Relaxed structures: YInSi2O7

A uniaxial stress strained YInSi2O7 along [001]. Positive strain is tensile. Indices refer to the conventional cell of the ordered crystal (C2). The atoms and the rest of the lattice relaxed, so that the only stress is the imposed one.

YInSi2O7 (C2), -1% uniaxial strain along [001], relaxed in PBE (VASP):
{"group": "C2", "cell": {"a": 6.837, "b": 8.92, "c": 4.715, "beta": 101.78}, "sites": [["In", "2a", 0, 0.3128, 0], ["O", "2b", 0, 0.9717, 0.5], ["O", "4c", 0.1174, 0.5045, 0.2845], ["O", "4c", 0.2224, 0.1546, 0.2243], ["O", "4c", 0.2458, 0.8508, 0.2133], ["Si", "4c", 0.2177, 0.9988, 0.4107], ["Y", "2a", 0, 0.6982, 0]]}

YInSi2O7 (C2), -2% uniaxial strain along [001], relaxed in PBE (VASP):
{"group": "C2", "cell": {"a": 6.854, "b": 8.956, "c": 4.668, "beta": 101.73}, "sites": [["In", "2a", 0, 0.3129, 0], ["O", "2b", 0, 0.9711, 0.5], ["O", "4c", 0.1175, 0.5046, 0.2837], ["O", "4c", 0.2217, 0.1544, 0.2237], ["O", "4c", 0.2455, 0.851, 0.2122], ["Si", "4c", 0.2172, 0.9988, 0.4102], ["Y", "2a", 0, 0.6985, 0]]}

YInSi2O7 (C2), -3% uniaxial strain along [001], relaxed in PBE (VASP):
{"group": "C2", "cell": {"a": 6.872, "b": 8.992, "c": 4.62, "beta": 101.68}, "sites": [["In", "2a", 0, 0.313, 0], ["O", "2b", 0, 0.9705, 0.5], ["O", "4c", 0.1175, 0.5047, 0.2829], ["O", "4c", 0.221, 0.1542, 0.2231], ["O", "4c", 0.2452, 0.8513, 0.2111], ["Si", "4c", 0.2166, 0.9987, 0.4096], ["Y", "2a", 0, 0.6987, 0]]}

YInSi2O7 (C2), -3% uniaxial strain along [001], other dimensions held, relaxed in PBE (VASP):
{"group": "C2", "cell": {"a": 6.811, "b": 8.885, "c": 4.62, "beta": 101.49}, "sites": [["In", "2a", 0, 0.3122, 0], ["O", "2b", 0, 0.9681, 0.5], ["O", "4c", 0.1168, 0.5055, 0.2809], ["O", "4c", 0.2219, 0.1552, 0.2249], ["O", "4c", 0.2482, 0.8499, 0.2151], ["Si", "4c", 0.2185, 0.9988, 0.4119], ["Y", "2a", 0, 0.701, 0]]}
